Computed properties of BAl3N3Sb (P3m1)

BAl3N3Sb was modelled from GaAl3N3Sb (P3m1; itself made from AlN by substitution) by replacing Ga by B.

Method
The geometry is from r2SCAN+rVV10 (VASP, 520 eV cutoff) under symmetry constraints. Single-point runs followed with RPA@r2SCAN (VASP). Values from rev-vdW-DF2 (VASP) follow a separate relaxation.

Computing times, on virtual CPUs of a shared Intel Xeon server
Method | k-points | One run
r2SCAN+rVV10 (VASP) | 15×15×3 | 3.1 min on 2 CPUs
rev-vdW-DF2 (VASP) | 15×15×3 | 2.3 min on 1 CPU
SCAN (VASP) | 15×15×3 | 5 min on 1 CPU
r2SCAN-L (VASP) | 15×15×3 | 5.2 min on 1 CPU
HSE06 (VASP) | 16×16×4 | 54 min on 16 CPUs
RPA@r2SCAN (VASP) | n/a | 75 min on 16 CPUs
One run is the wall time to compute the 8-atom cell from scratch, at fixed geometry with those k-points, plus any analysis of its bands, orbitals and charges, which differs between methods. HSE06 (VASP) takes its exact exchange from every second k-point along each axis. The RPA's time for a cell covers about twenty starts of its program, on the primitive cell and several k-meshes, which count as one run.

A machine-learned potential finds that this structure, once disturbed, distorts and gains at least 254 meV per atom. The RPA's numerical error is about 5 meV per atom in a crystal with a clear gap and 15 in one without, or at times three times that, so it doesn't resolve smaller differences. The density of states is a broadened average over interpolated bands, and can be 20% or more from the value at the Fermi level itself.

Properties
Method | Formation energy (eV/atom) | Volume per atom (Å³) | Density of states at E_F (states/eV per atom)
r2SCAN+rVV10 | −0.784 | 13.45 | 0.14
rev-vdW-DF2 | −0.718 | 13.18 | 0.21
RPA@r2SCAN | −0.716 | n/a | n/a

It has no band gap in r2SCAN+rVV10. It has none in HSE06 either.

Structure
The crystal is trigonal (P3m1). Its primitive cell in extended XYZ format, in Å:
8
Lattice="3.0988 0 0 -1.5494 2.6836 0 0 0 12.9349" pbc="T T T"
N 1.549 0.895 1.621
N 0 0 12.04
N 1.549 0.895 9.573
Al 0 0 2.292
Al 0 0 10.183
Al 1.549 0.895 12.7
B 1.549 0.895 8.133
Sb 0 0 5.027